Relaxed structures: WCoAl

Films of WCoAl with (0001) faces were cut to different thicknesses. Each has the bulk's composition, and bare surfaces. Indices refer to the conventional cell of the ordered crystal (P3112). The in-plane lattice was held at the bulk's, and all atoms relaxed.

WCoAl (P3112), relaxed in LDA (Quantum ESPRESSO):
{"group": "P3_112", "cell": {"a": 4.572, "c": 6.396}, "sites": [["Al", "3b", 0.5363, 0.0726, "1/6"], ["Co", "3b", 0.2147, 0.4294, "1/6"], ["W", "3b", 0.2456, 0.1228, 0.5]]}

WCoAl (P3112), relaxed in PBEsol (SIESTA):
{"group": "P3_112", "cell": {"a": 4.62, "c": 6.455}, "sites": [["Al", "3b", 0.2044, 0.4088, "1/6"], ["Co", "3b", 0.2372, 0.1186, 0.5], ["W", "3b", 0.5451, 0.0903, "1/6"]]}

The (0001) surface of WCoAl (P3112), 4.3 Å film, relaxed in LDA (Quantum ESPRESSO):
6
Lattice="4.5723 0 0 -2.2861 3.9597 0 0 0 15.1367" pbc="T T F"
Al 0.903 3.227 6.142
Co 0.879 0.365 6.603
W 3.226 1.841 6.748
W 1.346 1.841 8.389
Co 3.693 0.365 8.533
Al -0.903 3.227 8.995

The (0001) surface of WCoAl (P3112), 4.3 Å film, relaxed in PBEsol (SIESTA):
6
Lattice="4.6198 0 0 -2.3099 4.0009 0 0 0 15.1367" pbc="T T F"
Al 0.907 3.254 6.122
Co 0.89 0.382 6.587
W 3.252 1.855 6.739
W 1.368 1.855 8.398
Co 3.73 0.382 8.55
Al -0.907 3.254 9.015

The (0001) surface of WCoAl (P3112), 6.4 Å film, relaxed in LDA (Quantum ESPRESSO):
9
Lattice="4.5723 0 0 -2.2861 3.9597 0 0 0 17.2735" pbc="T T F"
Al 0.425 2.395 6.018
Co -1.824 3.693 6.546
W 2.696 1.084 6.661
Co 3.759 0.47 8.637
W 1.382 1.842 8.637
Al -0.875 3.145 8.637
W 2.695 1.083 10.613
Co -1.824 3.693 10.727
Al 0.425 2.394 11.256

The (0001) surface of WCoAl (P3112), 6.4 Å film, relaxed in PBEsol (SIESTA):
9
Lattice="4.6198 0 0 -2.3099 4.0009 0 0 0 17.2735" pbc="T T F"
Al 0.428 2.42 5.99
Co -1.85 3.736 6.524
W 2.722 1.095 6.642
Co 3.797 0.475 8.637
W 1.405 1.856 8.637
Al -0.873 3.171 8.637
W 2.722 1.096 10.632
Co -1.85 3.735 10.749
Al 0.428 2.421 11.284

The (0001) surface of WCoAl (P3112), 8.5 Å film, relaxed in LDA (Quantum ESPRESSO):
12
Lattice="4.5723 0 0 -2.2861 3.9597 0 0 0 19.4102" pbc="T T F"
Al 0.848 3.008 6.152
Co 0.828 0.342 6.585
W 3.149 1.639 6.676
Co 3.825 0.465 8.646
W 1.507 1.858 8.623
Al -0.808 3.203 8.633
W 2.362 0.376 10.787
Al 0.084 1.658 10.777
Co 2.315 3.08 10.764
W 2.994 1.907 12.734
Co 0.71 0.546 12.825
Al 0.743 3.19 13.258

The (0001) surface of WCoAl (P3112), 8.5 Å film, relaxed in PBEsol (SIESTA):
12
Lattice="4.6198 0 0 -2.3099 4.0009 0 0 0 19.4102" pbc="T T F"
Al 0.847 3.034 6.119
Co 0.834 0.344 6.552
W 3.165 1.648 6.65
Co 3.874 0.476 8.638
W 1.537 1.873 8.623
Al -0.8 3.229 8.616
W 2.391 0.394 10.787
Al 0.086 1.693 10.794
Co 2.349 3.117 10.773
W 3.01 1.917 12.761
Co 0.715 0.551 12.859
Al 0.741 3.217 13.291

The (0001) surface of WCoAl (P3112), 10.7 Å film, relaxed in LDA (Quantum ESPRESSO):
15
Lattice="4.5723 0 0 -2.2861 3.9597 0 0 0 21.5469" pbc="T T F"
Al 0.74 3.022 6.127
Co 0.716 0.362 6.587
W 3.05 1.648 6.692
W 1.396 1.909 8.602
Al -0.915 3.252 8.634
Co 3.73 0.509 8.682
W 2.286 0.468 10.773
Al 0 1.723 10.773
Co 2.286 3.112 10.773
Co 0.842 0.509 12.865
W 3.177 1.909 12.945
Al 0.915 3.252 12.913
W 1.523 1.648 14.855
Co 3.856 0.362 14.96
Al -0.74 3.022 15.42

The (0001) surface of WCoAl (P3112), 10.7 Å film, relaxed in PBEsol (SIESTA):
15
Lattice="4.6198 0 0 -2.3099 4.0009 0 0 0 21.5469" pbc="T T F"
Al 0.742 3.057 6.088
Co 0.726 0.37 6.548
W 3.072 1.665 6.657
W 1.421 1.922 8.587
Al -0.912 3.277 8.615
Co 3.771 0.515 8.664
W 2.31 0.479 10.773
Al 0 1.75 10.773
Co 2.31 3.145 10.773
Co 0.849 0.515 12.883
Al 0.912 3.277 12.932
W 3.199 1.922 12.96
W 1.548 1.665 14.89
Co 3.894 0.37 14.999
Al -0.742 3.057 15.459
